Relaxed structures: InGaNAs

Biaxial strain was applied to InGaNAs in the (001) plane. Positive strain is tensile. Indices refer to the conventional cell of the ordered crystal (Pm). The atoms and the rest of the lattice relaxed, so that the only stress is the imposed one.

InGaNAs (Pm), -0.5% biaxial strain in the (001) plane, relaxed in PBE (VASP):
{"group": "Pm", "cell": {"a": 6.562, "b": 3.742, "c": 12.859, "beta": 100.14}, "sites": [["As", "1a", 0.54, 0, 0.6835], ["As", "1a", 0.8343, 0, 0.4317], ["As", "1b", 0.3004, 0.5, 0.4341], ["As", "1b", 0.5604, 0.5, 0.1659], ["Ga", "1a", 0.2349, 0, 0.7755], ["Ga", "1a", 0.5134, 0, 0.4907], ["Ga", "1a", 0.782, 0, 0.2282], ["Ga", "1b", 0.4926, 0.5, 0.9702], ["In", "1a", 0.9864, 0, 0.9946], ["In", "1b", 0.0239, 0.5, 0.5549], ["In", "1b", 0.2006, 0.5, 0.2285], ["In", "1b", 0.7839, 0.5, 0.7722], ["N", "1a", 0.0379, 0, 0.1699], ["N", "1a", 0.3196, 0, 0.9299], ["N", "1b", 0.0929, 0.5, 0.7275], ["N", "1b", 0.7969, 0.5, 0.9427]]}

InGaNAs (Pm), +0.5% biaxial strain in the (001) plane, relaxed in PBE (VASP):
{"group": "Pm", "cell": {"a": 6.628, "b": 3.78, "c": 12.792, "beta": 100.28}, "sites": [["As", "1a", 0.5411, 0, 0.6848], ["As", "1a", 0.8324, 0, 0.4325], ["As", "1b", 0.3024, 0.5, 0.4345], ["As", "1b", 0.5612, 0.5, 0.167], ["Ga", "1a", 0.2348, 0, 0.7753], ["Ga", "1a", 0.5126, 0, 0.4908], ["Ga", "1a", 0.7823, 0, 0.2282], ["Ga", "1b", 0.4934, 0.5, 0.9704], ["In", "1a", 0.9843, 0, 0.9941], ["In", "1b", 0.0241, 0.5, 0.5533], ["In", "1b", 0.1997, 0.5, 0.2277], ["In", "1b", 0.7849, 0.5, 0.771], ["N", "1a", 0.0373, 0, 0.1703], ["N", "1a", 0.3197, 0, 0.9302], ["N", "1b", 0.0926, 0.5, 0.7271], ["N", "1b", 0.7971, 0.5, 0.9428]]}

InGaNAs (Pm), +1% biaxial strain in the (001) plane, relaxed in PBE (VASP):
{"group": "Pm", "cell": {"a": 6.661, "b": 3.799, "c": 12.759, "beta": 100.35}, "sites": [["As", "1a", 0.5417, 0, 0.6855], ["As", "1a", 0.8315, 0, 0.4329], ["As", "1b", 0.3035, 0.5, 0.4347], ["As", "1b", 0.5616, 0.5, 0.1675], ["Ga", "1a", 0.2347, 0, 0.7752], ["Ga", "1a", 0.5124, 0, 0.4909], ["Ga", "1a", 0.7824, 0, 0.2283], ["Ga", "1b", 0.4938, 0.5, 0.9704], ["In", "1a", 0.9832, 0, 0.9939], ["In", "1b", 0.0243, 0.5, 0.5525], ["In", "1b", 0.1992, 0.5, 0.2273], ["In", "1b", 0.7855, 0.5, 0.7704], ["N", "1a", 0.037, 0, 0.1705], ["N", "1a", 0.3197, 0, 0.9304], ["N", "1b", 0.0924, 0.5, 0.7269], ["N", "1b", 0.7971, 0.5, 0.9428]]}

InGaNAs (Pm), +1% biaxial strain in the (001) plane, other dimensions held, relaxed in PBE (VASP):
{"group": "Pm", "cell": {"a": 6.661, "b": 3.799, "c": 12.829, "beta": 100.31}, "sites": [["As", "1a", 0.542, 0, 0.6854], ["As", "1a", 0.8314, 0, 0.4329], ["As", "1b", 0.303, 0.5, 0.4348], ["As", "1b", 0.5614, 0.5, 0.1669], ["Ga", "1a", 0.235, 0, 0.7752], ["Ga", "1a", 0.5122, 0, 0.4913], ["Ga", "1a", 0.7821, 0, 0.2281], ["Ga", "1b", 0.4938, 0.5, 0.9702], ["In", "1a", 0.9832, 0, 0.9943], ["In", "1b", 0.024, 0.5, 0.5527], ["In", "1b", 0.1996, 0.5, 0.2277], ["In", "1b", 0.7858, 0.5, 0.7709], ["N", "1a", 0.037, 0, 0.1705], ["N", "1a", 0.3199, 0, 0.9299], ["N", "1b", 0.0923, 0.5, 0.7266], ["N", "1b", 0.7973, 0.5, 0.9425]]}
